Relaxed structures: BaAg2S2

The amount of As in strained BaAg2S2 was varied, by putting it in place of one S atom in cells of 30, 20 and 10 atoms. In each cell the atoms and the lattice normal to the strained plane relaxed.

BaAg2S2 (C2/m), under -3% of biaxial strain in the (10-10) plane, relaxed in PBEsol (GPAW):
{"group": "C2/m", "cell": {"a": 7.662, "b": 4.185, "c": 6.933, "beta": 90.27}, "sites": [["Ag", "4i", 0.1562, 0.5, 0.3696], ["Ba", "2a", 0, 0, 0], ["S", "4i", 0.1714, 0.5, 0.7422]]}

As substituting for S in BaAg2S2 (C2/m), under -3% of biaxial strain in the (10-10) plane, 8.33% As, relaxed in PBEsol (GPAW):
30
Lattice="0 0.0159 -7.7003 -6.2773 -6.9251 -3.8335 -6.2773 6.9251 3.8335" pbc="T T T"
Ba -6.277 -6.895 -11.517
S -6.277 -5.129 -9.001
Ag -6.277 -2.534 -8.919
Ba -8.402 -0.011 -7.687
Ba -4.153 -0.011 -7.687
Ag -6.277 -4.366 -6.499
S -10.471 -1.78 -6.367
S -6.277 -1.796 -6.398
S -2.084 -1.78 -6.367
S -8.383 1.822 -5.174
S -4.172 1.822 -5.174
Ag -8.348 4.382 -5.065
Ag -4.207 4.382 -5.065
Ag -8.377 -2.546 -5.049
Ag -4.177 -2.546 -5.049
Ba -6.277 -0.015 -3.906
Ba -10.454 0.021 -3.835
Ba -2.101 0.021 -3.835
Ag -8.366 -4.37 -2.637
Ag -4.188 -4.37 -2.637
Ag -8.363 2.554 -2.635
Ag -4.192 2.554 -2.635
S -8.375 -1.788 -2.531
S -4.18 -1.788 -2.531
S -10.48 1.807 -1.32
As -6.277 1.802 -1.331
S -2.074 1.807 -1.32
Ag -6.277 4.369 -1.197
Ag -6.277 2.542 1.15
S -6.277 5.173 1.331

As substituting for S in BaAg2S2 (C2/m), under -3% of biaxial strain in the (10-10) plane, 12.5% As, relaxed in PBEsol (GPAW):
20
Lattice="-4.1849 -6.9326 0.0135 4.1849 -6.9326 0.0135 4.1849 -0.0122 7.7228" pbc="T T T"
Ba 0 -13.832 0.033
Ag 2.108 -11.313 1.244
Ag 2.077 -4.381 1.231
S -2.091 -8.699 1.339
S 2.091 -8.699 1.339
As 0 -5.161 2.533
S 4.185 -5.102 2.547
Ag 0 -2.596 2.617
Ag 0 -9.458 2.672
Ba 2.133 -6.979 3.908
Ba 6.237 -6.979 3.908
Ag 4.185 -11.363 5.005
Ag 4.185 -4.384 5.075
S 4.185 -8.778 5.226
S 0 -8.723 5.221
S 2.083 -5.122 6.408
S 6.287 -5.122 6.408
Ag 2.1 -2.561 6.549
Ag 2.085 -9.494 6.563
Ba 4.185 -6.958 7.687

As substituting for S in BaAg2S2 (C2/m), under -3% of biaxial strain in the (10-10) plane, 25% As, relaxed in PBEsol (GPAW):
10
Lattice="4.1849 0 0 -2.0924 0.0919 -3.8992 0 13.8666 -0.3232" pbc="T T T"
Ba 2.092 6.914 -3.817
S 0 12.223 -3.116
Ag 0 2.592 -2.85
S 0 5.151 -2.509
Ag 0 9.516 -2.546
Ag 2.092 11.367 -1.999
S 2.092 1.821 -1.512
Ag 2.092 4.36 -1.196
As 2.092 8.893 -1.199
Ba 0 0.022 -0.207
